Relaxed structures: SnSiO4

In SnSiO4, every Sn atom was replaced by Ti or Ge. Each began in the structure of SnSiO4, and the atoms and the lattice relaxed within its symmetry.

SnSiO4 (Cmmm), relaxed in LDA (VASP):
{"group": "Cmmm", "cell": {"a": 6.235, "b": 6.394, "c": 2.946}, "sites": [["O", "4g", 0.2199, 0.5, 0], ["O", "4j", 0, 0.1769, 0.5], ["Si", "2a", 0, 0, 0], ["Sn", "2c", 0, 0.5, 0.5]]}

TiSiO4 (Cmmm), relaxed in HSE06 (our DFT code):
{"group": "Cmmm", "cell": {"a": 6.198, "b": 6.274, "c": 2.784}, "sites": [["O", "4g", 0.2095, 0.5, 0], ["O", "4j", 0, 0.1827, 0.5], ["Si", "2a", 0, 0, 0], ["Ti", "2c", 0, 0.5, 0.5]]}

TiSiO4 (Cmmm), relaxed in SCAN (VASP):
{"group": "Cmmm", "cell": {"a": 6.217, "b": 6.28, "c": 2.79}, "sites": [["O", "4g", 0.2113, 0.5, 0], ["O", "4j", 0, 0.1827, 0.5], ["Si", "2a", 0, 0, 0], ["Ti", "2c", 0, 0.5, 0.5]]}

GeSiO4 (Cmmm), relaxed in SCAN (VASP):
{"group": "Cmmm", "cell": {"a": 6.047, "b": 6.111, "c": 2.782}, "sites": [["Ge", "2c", 0, 0.5, 0.5], ["O", "4g", 0.2042, 0.5, 0], ["O", "4j", 0, 0.1857, 0.5], ["Si", "2a", 0, 0, 0]]}

GeSiO4 (Cmmm), held on the lattice of SnSiO4, relaxed in HSE06 (our DFT code):
{"group": "Cmmm", "cell": {"a": 6.242, "b": 6.413, "c": 2.935}, "sites": [["Ge", "2c", 0, 0.5, 0.5], ["O", "4g", 0.1985, 0.5, 0], ["O", "4j", 0, 0.1811, 0.5], ["Si", "2a", 0, 0, 0]]}

GeSiO4 (Cmmm), held on the lattice of SnSiO4, relaxed in SCAN (VASP):
{"group": "Cmmm", "cell": {"a": 6.239, "b": 6.416, "c": 2.947}, "sites": [["Ge", "2c", 0, 0.5, 0.5], ["O", "4g", 0.2001, 0.5, 0], ["O", "4j", 0, 0.1814, 0.5], ["Si", "2a", 0, 0, 0]]}
